Relaxed structures: Al

Films of Al with (001) faces were cut to different thicknesses. Each has the bulk's composition, and bare surfaces. The in-plane lattice was held at the bulk's, and all atoms relaxed.

Al (Fm-3m), relaxed in RPBE (Quantum ESPRESSO):
{"group": "Fm-3m", "cell": {"a": 4.059}, "sites": [["Al", "4a", 0, 0, 0]]}

The (001) surface of Al (Fm-3m), 6.1 Å film, relaxed in PBE (our DFT code):
3
Lattice="2.8574 0 0 0 2.8574 0 0 0 17.0394" pbc="T T F"
Al 1.429 1.429 6.403
Al 0 0 8.52
Al 1.429 1.429 10.636

The (001) surface of Al (Fm-3m), 6.1 Å film, relaxed in RPBE (Quantum ESPRESSO):
3
Lattice="2.8704 0 0 0 2.8704 0 0 0 17.0394" pbc="T T F"
Al 1.435 1.435 6.396
Al 0 0 8.52
Al 1.435 1.435 10.644

The (001) surface of Al (Fm-3m), 6.1 Å film, relaxed in r2SCAN (our DFT code):
3
Lattice="2.8243 0 0 0 2.8243 0 0 0 17.0394" pbc="T T F"
Al 1.412 1.412 6.428
Al 0 0 8.52
Al 1.412 1.412 10.611

The (001) surface of Al (Fm-3m), 6.1 Å film, relaxed in LDA (CP2K):
3
Lattice="2.8063 0 0 0 2.8063 0 0 0 17.0394" pbc="T T F"
Al 1.403 1.403 6.45
Al 0 0 8.52
Al 1.403 1.403 10.59

The (001) surface of Al (Fm-3m), 8.1 Å film, relaxed in PBE (our DFT code):
4
Lattice="2.8574 0 0 0 2.8574 0 0 0 19.0591" pbc="T T F"
Al 1.429 1.429 6.394
Al 0 0 8.481
Al 1.429 1.429 10.578
Al 0 0 12.665

The (001) surface of Al (Fm-3m), 8.1 Å film, relaxed in RPBE (Quantum ESPRESSO):
4
Lattice="2.8704 0 0 0 2.8704 0 0 0 19.0591" pbc="T T F"
Al 1.435 1.435 6.389
Al 0 0 8.479
Al 1.435 1.435 10.58
Al 0 0 12.67

The (001) surface of Al (Fm-3m), 8.1 Å film, relaxed in r2SCAN (our DFT code):
4
Lattice="2.8243 0 0 0 2.8243 0 0 0 19.0591" pbc="T T F"
Al 1.412 1.412 6.437
Al 0 0 8.492
Al 1.412 1.412 10.567
Al 0 0 12.622

The (001) surface of Al (Fm-3m), 8.1 Å film, relaxed in LDA (CP2K):
4
Lattice="2.8063 0 0 0 2.8063 0 0 0 19.0591" pbc="T T F"
Al 1.403 1.403 6.469
Al 0 0 8.503
Al 1.403 1.403 10.556
Al 0 0 12.59

The (001) surface of Al (Fm-3m), 10.1 Å film, relaxed in PBE (our DFT code):
5
Lattice="2.8574 0 0 0 2.8574 0 0 0 21.0788" pbc="T T F"
Al 1.429 1.429 6.471
Al 0 0 8.531
Al 1.429 1.429 10.539
Al 0 0 12.548
Al 1.429 1.429 14.607

The (001) surface of Al (Fm-3m), 10.1 Å film, relaxed in RPBE (Quantum ESPRESSO):
5
Lattice="2.8704 0 0 0 2.8704 0 0 0 21.0788" pbc="T T F"
Al 1.435 1.435 6.436
Al 0 0 8.509
Al 1.435 1.435 10.539
Al 0 0 12.57
Al 1.435 1.435 14.643

The (001) surface of Al (Fm-3m), 10.1 Å film, relaxed in r2SCAN (our DFT code):
5
Lattice="2.8243 0 0 0 2.8243 0 0 0 21.0788" pbc="T T F"
Al 1.412 1.412 6.53
Al 0 0 8.554
Al 1.412 1.412 10.539
Al 0 0 12.524
Al 1.412 1.412 14.549

The (001) surface of Al (Fm-3m), 10.1 Å film, relaxed in LDA (CP2K):
5
Lattice="2.8063 0 0 0 2.8063 0 0 0 21.0788" pbc="T T F"
Al 1.403 1.403 6.544
Al 0 0 8.561
Al 1.403 1.403 10.539
Al 0 0 12.518
Al 1.403 1.403 14.535

The (001) surface of Al (Fm-3m), 12.1 Å film, relaxed in PBE (our DFT code):
6
Lattice="2.8574 0 0 0 2.8574 0 0 0 23.0985" pbc="T T F"
Al 1.429 1.429 6.477
Al 0 0 8.535
Al 1.429 1.429 10.556
Al 0 0 12.542
Al 1.429 1.429 14.563
Al 0 0 16.622

The (001) surface of Al (Fm-3m), 12.1 Å film, relaxed in RPBE (Quantum ESPRESSO):
6
Lattice="2.8704 0 0 0 2.8704 0 0 0 23.0985" pbc="T T F"
Al 1.435 1.435 6.458
Al 0 0 8.523
Al 1.435 1.435 10.551
Al 0 0 12.547
Al 1.435 1.435 14.575
Al 0 0 16.64

The (001) surface of Al (Fm-3m), 12.1 Å film, relaxed in r2SCAN (our DFT code):
6
Lattice="2.8243 0 0 0 2.8243 0 0 0 23.0985" pbc="T T F"
Al 1.412 1.412 6.555
Al 0 0 8.573
Al 1.412 1.412 10.573
Al 0 0 12.526
Al 1.412 1.412 14.525
Al 0 0 16.543

The (001) surface of Al (Fm-3m), 12.1 Å film, relaxed in LDA (CP2K):
6
Lattice="2.8063 0 0 0 2.8063 0 0 0 23.0985" pbc="T T F"
Al 1.403 1.403 6.581
Al 0 0 8.592
Al 1.403 1.403 10.575
Al 0 0 12.523
Al 1.403 1.403 14.507
Al 0 0 16.517
